Relaxed structures: Hf2SnGeO8

A uniaxial stress strained Hf2SnGeO8 along [100]. Positive strain is tensile. Indices refer to the conventional cell of the ordered crystal (Immm). The atoms and the rest of the lattice relaxed, so that the only stress is the imposed one.

Hf2SnGeO8 (Immm), -2.4% uniaxial strain along [100], relaxed in PBEsol (VASP):
{"group": "Immm", "cell": {"a": 6.092, "b": 6.725, "c": 6.735}, "sites": [["Ge", "2a", 0, 0, 0], ["Hf", "4f", 0.2496, 0.5, 0], ["O", "4g", 0, 0.2946, 0], ["O", "4h", 0, 0.1983, 0.5], ["O", "8m", 0.2314, 0, 0.1898], ["Sn", "2b", 0, 0.5, 0.5]]}

Hf2SnGeO8 (Immm), -1.2% uniaxial strain along [100], relaxed in PBEsol (VASP):
{"group": "Immm", "cell": {"a": 6.167, "b": 6.691, "c": 6.717}, "sites": [["Ge", "2a", 0, 0, 0], ["Hf", "4f", 0.2496, 0.5, 0], ["O", "4g", 0, 0.2952, 0], ["O", "4h", 0, 0.1976, 0.5], ["O", "8m", 0.2314, 0, 0.1895], ["Sn", "2b", 0, 0.5, 0.5]]}

Hf2SnGeO8 (Immm), +1.2% uniaxial strain along [100], relaxed in PBEsol (VASP):
{"group": "Immm", "cell": {"a": 6.317, "b": 6.62, "c": 6.683}, "sites": [["Ge", "2a", 0, 0, 0], ["Hf", "4f", 0.2495, 0.5, 0], ["O", "4g", 0, 0.2962, 0], ["O", "4h", 0, 0.1962, 0.5], ["O", "8m", 0.2314, 0, 0.189], ["Sn", "2b", 0, 0.5, 0.5]]}

Hf2SnGeO8 (Immm), +2.4% uniaxial strain along [100], relaxed in PBEsol (VASP):
{"group": "Immm", "cell": {"a": 6.392, "b": 6.585, "c": 6.666}, "sites": [["Ge", "2a", 0, 0, 0], ["Hf", "4f", 0.2494, 0.5, 0], ["O", "4g", 0, 0.2967, 0], ["O", "4h", 0, 0.1955, 0.5], ["O", "8m", 0.2313, 0, 0.1888], ["Sn", "2b", 0, 0.5, 0.5]]}

Hf2SnGeO8 (Immm), +2.4% uniaxial strain along [100], other dimensions held, relaxed in PBEsol (VASP):
{"group": "Immm", "cell": {"a": 6.392, "b": 6.656, "c": 6.7}, "sites": [["Ge", "2a", 0, 0, 0], ["Hf", "4f", 0.2497, 0.5, 0], ["O", "4g", 0, 0.2976, 0], ["O", "4h", 0, 0.1956, 0.5], ["O", "8m", 0.2312, 0, 0.1887], ["Sn", "2b", 0, 0.5, 0.5]]}
